NbCo2B2 (Cmc21)

The starting structure is a calculated one from the Alexandria database (agm005916250).

Method
The geometry is from r2SCAN (VASP, 520 eV cutoff) under symmetry constraints. Values from PBEsol (VASP) and the machine-learned potential SevenNet-l3i5 follow a separate relaxation.

Computing times, on virtual CPUs of a shared Intel Xeon server
Method | k-points | One run
r2SCAN (VASP) | 10×10×5 | not given
r2SCAN (GPAW) | 10×10×5 | 5.4 min on 8 CPUs
PBEsol (VASP) | 10×10×5 | not given
SevenNet-l3i5 | n/a | under 1 s on 1 CPU
One run is the wall time to compute the 10-atom cell from scratch, at fixed geometry with those k-points, plus any analysis of its bands, orbitals and charges, which differs between methods.

The properties listed below are for a state with no moment on Co. The density of states is a broadened average over interpolated bands, and can be 20% or more from the value at the Fermi level itself.

Structure
The crystal is orthorhombic (Cmc21). Its primitive cell in fractional coordinates:
a, b, c = 5.017, 5.017, 6.308 Å; α, β, γ = 90°, 90°, 142.79°
B 0.7455 0.2545 0.6967
B 0.2545 0.7455 0.1967
B 0.5683 0.4317 0.8143
B 0.4317 0.5683 0.3143
Co 0.8077 0.1923 0.3876
Co 0.1923 0.8077 0.8876
Co 0.6162 0.3838 0.1478
Co 0.3838 0.6162 0.6478
Nb 0.9151 0.0849 0.0009
Nb 0.0849 0.9151 0.5009

Stability
At 0 K, SevenNet-l3i5 finds no imaginary vibration in a supercell of 80 atoms.

Properties
Formation energy (eV/atom): r2SCAN gives −0.460, PBEsol gives −0.586, SevenNet-l3i5 gives −0.562
Volume per atom (Å³): r2SCAN gives 9.60, PBEsol gives 9.49, SevenNet-l3i5 gives 9.82
Bulk modulus (GPa): SevenNet-l3i5 gives 270
Density of states at E_F (states/eV per atom): r2SCAN gives 0.69, PBEsol gives 0.72

It has no band gap in r2SCAN, and the states at the Fermi level are mainly Co d.